Relaxed structures: In3Te4

In In3Te4, one In atom in 12 was replaced by Pb or Bi. All runs used one cell of 28 atoms, in which the atoms and the lattice relaxed.

In3Te4 (P-43m), relaxed in r2SCAN (our DFT code):
{"group": "P-43m", "cell": {"a": 6.45}, "sites": [["In", "3c", 0, 0.5, 0.5], ["Te", "4e", 0.2301, 0.2301, 0.7699]]}

In3Te4 (P-43m), relaxed in PBEsol (our DFT code):
{"group": "P-43m", "cell": {"a": 6.306}, "sites": [["In", "3c", 0, 0.5, 0.5], ["Te", "4e", 0.2194, 0.2194, 0.7806]]}

In3Te4 (P-43m), relaxed in OFR2 (VASP):
{"group": "P-43m", "cell": {"a": 6.343}, "sites": [["In", "3c", 0, 0.5, 0.5], ["Te", "4e", 0.2237, 0.2237, 0.7763]]}

In3Te4 (P-43m), relaxed in HSE06 (our DFT code):
{"group": "P-43m", "cell": {"a": 6.473}, "sites": [["In", "3c", 0, 0.5, 0.5], ["Te", "4e", 0.2337, 0.2337, 0.7663]]}

Pb substituting for In in In3Te4 (P-43m), 1 in 12, relaxed in r2SCAN (our DFT code):
{"group": "I-42m", "cell": {"a": 13.11, "c": 12.585}, "sites": [["In", "2a", 0, 0, 0], ["In", "4c", 0, 0.5, 0], ["In", "16j", 0.0045, 0.2508, 0.7523], ["Pb", "2b", 0, 0, 0.5], ["Te", "8i", 0.1315, 0.1315, 0.1155], ["Te", "8i", 0.1485, 0.1485, 0.6219], ["Te", "16j", 0.1292, 0.3652, 0.3877]]}

Pb substituting for In in In3Te4 (P-43m), 1 in 12, relaxed in PBEsol (our DFT code):
{"group": "I-42m", "cell": {"a": 12.831, "c": 12.37}, "sites": [["In", "2a", 0, 0, 0], ["In", "4c", 0, 0.5, 0], ["In", "16j", 0.0038, 0.2507, 0.7509], ["Pb", "2b", 0, 0, 0.5], ["Te", "8i", 0.1359, 0.1359, 0.1115], ["Te", "8i", 0.1523, 0.1523, 0.6159], ["Te", "16j", 0.1348, 0.3612, 0.3921]]}

Pb substituting for In in In3Te4 (P-43m), 1 in 12, relaxed in OFR2 (VASP):
{"group": "I-42m", "cell": {"a": 13.023, "c": 12.221}, "sites": [["In", "2a", 0, 0, 0], ["In", "4c", 0, 0.5, 0], ["In", "16j", 0.0051, 0.2506, 0.7511], ["Pb", "2b", 0, 0, 0.5], ["Te", "8i", 0.133, 0.133, 0.1142], ["Te", "8i", 0.1506, 0.1506, 0.617], ["Te", "16j", 0.1314, 0.3635, 0.3902]]}

Pb substituting for In in In3Te4 (P-43m), 1 in 12, relaxed in HSE06 (our DFT code):
{"group": "I-42m", "cell": {"a": 13.115, "c": 12.611}, "sites": [["In", "2a", 0, 0, 0], ["In", "4c", 0, 0.5, 0], ["In", "16j", 0.0049, 0.2509, 0.7524], ["Pb", "2b", 0, 0, 0.5], ["Te", "8i", 0.1305, 0.1305, 0.1166], ["Te", "8i", 0.148, 0.148, 0.6227], ["Te", "16j", 0.1281, 0.366, 0.3867]]}

Bi substituting for In in In3Te4 (P-43m), 1 in 12, relaxed in r2SCAN (our DFT code):
{"group": "I-42m", "cell": {"a": 13.568, "c": 11.487}, "sites": [["Bi", "2b", 0, 0, 0.5], ["In", "2a", 0, 0, 0], ["In", "4c", 0, 0.5, 0], ["In", "16j", 0.0095, 0.2482, 0.7435], ["Te", "8i", 0.1264, 0.1264, 0.1252], ["Te", "8i", 0.1514, 0.1514, 0.5976], ["Te", "16j", 0.1287, 0.367, 0.3888]]}

Bi substituting for In in In3Te4 (P-43m), 1 in 12, relaxed in PBEsol (our DFT code):
{"group": "I-42m", "cell": {"a": 13.383, "c": 11.176}, "sites": [["Bi", "2b", 0, 0, 0.5], ["In", "2a", 0, 0, 0], ["In", "4c", 0, 0.5, 0], ["In", "16j", 0.008, 0.2474, 0.7403], ["Te", "8i", 0.13, 0.13, 0.1211], ["Te", "8i", 0.1538, 0.1538, 0.5906], ["Te", "16j", 0.1338, 0.3651, 0.3931]]}

Bi substituting for In in In3Te4 (P-43m), 1 in 12, relaxed in OFR2 (VASP):
{"group": "I-42m", "cell": {"a": 13.485, "c": 11.145}, "sites": [["Bi", "2b", 0, 0, 0.5], ["In", "2a", 0, 0, 0], ["In", "4c", 0, 0.5, 0], ["In", "16j", 0.0087, 0.2475, 0.7416], ["Te", "8i", 0.1281, 0.1281, 0.1231], ["Te", "8i", 0.1523, 0.1523, 0.593], ["Te", "16j", 0.131, 0.3662, 0.391]]}

Bi substituting for In in In3Te4 (P-43m), 1 in 12, relaxed in HSE06 (our DFT code):
{"group": "I-42m", "cell": {"a": 13.469, "c": 11.614}, "sites": [["Bi", "2b", 0, 0, 0.5], ["In", "2a", 0, 0, 0], ["In", "4c", 0, 0.5, 0], ["In", "16j", 0.0111, 0.2475, 0.7418], ["Te", "8i", 0.1252, 0.1252, 0.1281], ["Te", "8i", 0.1529, 0.1529, 0.5954], ["Te", "16j", 0.1282, 0.3669, 0.3879]]}
